Relaxed structures: NbSiC2

In NbSiC2, one C atom in 14 (3-fold site) was replaced by N, P or As. All runs used one cell of 28 atoms, in which the atoms and the lattice relaxed.

N substituting for C (3-fold site) in NbSiC2 (R3m), 1 in 14, relaxed in PBE (VASP):
{"group": "R3", "cell": {"a": 8.429, "c": 16.804}, "sites": [["C", "3a", 0, 0, 0.5812], ["C", "9b", 0.0485, 0.2348, 0.2486], ["C", "9b", 0.05, 0.2408, 0.7298], ["C", "9b", 0.1432, 0.7176, 0.0638], ["C", "9b", 0.1444, 0.712, 0.5821], ["N", "3a", 0, 0, 0.0589], ["Nb", "3a", 0, 0, 0.1924], ["Nb", "9b", 0.0474, 0.2409, 0.8607], ["Nb", "9b", 0.1415, 0.7137, 0.1945], ["Si", "3a", 0, 0, 0.6974], ["Si", "9b", 0.0495, 0.2387, 0.3647], ["Si", "9b", 0.1425, 0.7135, 0.6958]]}

P substituting for C (3-fold site) in NbSiC2 (R3m), 1 in 14, relaxed in PBE (VASP):
{"group": "R3", "cell": {"a": 8.563, "c": 16.943}, "sites": [["C", "3a", 0, 0, 0.2961], ["C", "9b", 0.0433, 0.2478, 0.9651], ["C", "9b", 0.0457, 0.234, 0.4438], ["C", "9b", 0.1298, 0.7092, 0.2918], ["C", "9b", 0.142, 0.7068, 0.7772], ["Nb", "3a", 0, 0, 0.9306], ["Nb", "9b", 0.0407, 0.2305, 0.5728], ["Nb", "9b", 0.1516, 0.7212, 0.9071], ["P", "3a", 0, 0, 0.7856], ["Si", "3a", 0, 0, 0.4122], ["Si", "9b", 0.0419, 0.2376, 0.08], ["Si", "9b", 0.1168, 0.7193, 0.404]]}

As substituting for C (3-fold site) in NbSiC2 (R3m), 1 in 14, relaxed in PBE (VASP):
{"group": "R3", "cell": {"a": 8.593, "c": 16.96}, "sites": [["As", "3a", 0, 0, 0.0734], ["C", "3a", 0, 0, 0.5822], ["C", "9b", 0.0433, 0.2507, 0.2511], ["C", "9b", 0.0452, 0.233, 0.7295], ["C", "9b", 0.127, 0.7075, 0.5767], ["C", "9b", 0.1418, 0.7048, 0.0624], ["Nb", "3a", 0, 0, 0.2229], ["Nb", "9b", 0.0388, 0.2289, 0.8584], ["Nb", "9b", 0.1534, 0.7218, 0.1924], ["Si", "3a", 0, 0, 0.698], ["Si", "9b", 0.0403, 0.2376, 0.3659], ["Si", "9b", 0.1105, 0.7206, 0.6881]]}
